Trigonal Ru2Ni from first principles

The starting structure is that of Ru (Fm-3m), with 1/3 of the Ru replaced by Ni in one ordered arrangement.

How was it computed?
We optimised the atoms and lattice with plane-wave PBEsol in Quantum ESPRESSO, keeping the symmetry. For comparison we relaxed it with the machine-learned potential MACE-MPA-0.

Computing times, on virtual CPUs of a shared server
Method | k-points | One run
PBEsol (Quantum ESPRESSO) | 15×15×6 | 1.9 min on 2 CPUs
MACE-MPA-0 | n/a | under 1 s on 1 CPU
One run is the wall time to compute the 3-atom cell from scratch, at fixed geometry with those k-points, plus any analysis of its bands, orbitals and charges, which differs between methods.

The density of states is a broadened average over interpolated bands, and can be 20% or more from the value at the Fermi level itself. The properties listed below are for a state with no moment on Ni. The Fermi velocity is from interpolated bands, which at times puts it 10 to 20% too low. The k-mesh alone can make changes of about 3% in the density of states, so its trend here is hardly resolved.

Where are the atoms?
The crystal is trigonal (P-3m1). Its primitive cell in POSCAR format:
Ru2Ni
1.0
2.628 0 0
-1.314 2.2759 0
0 0 6.2993
Ni Ru
1 2
Direct
0 0 0.5
0.6667 0.3333 0.8332
0.3333 0.6667 0.1668

What does the calculation predict?
Property | PBEsol | MACE-MPA-0
Formation energy (eV/atom) | 0.155 | 0.143
Volume per atom (Å³) | 12.56 | 13.15
Bulk modulus (GPa) | n/a | 246
Density of states at E_F (states/eV per atom) | 1.39 | n/a
Highest phonon at Γ (cm⁻¹) | n/a | 207
Mean Fermi velocity (10⁵ m/s) | 3.6 | n/a

It has no band gap in PBEsol, and the states at the Fermi level are mainly Ru d and Ni d.

What is known of its stability?
At 0 K, local-orbital AM05 in the program SIESTA finds no imaginary vibration at the zone centre. In PBEsol it is unstable against its elements.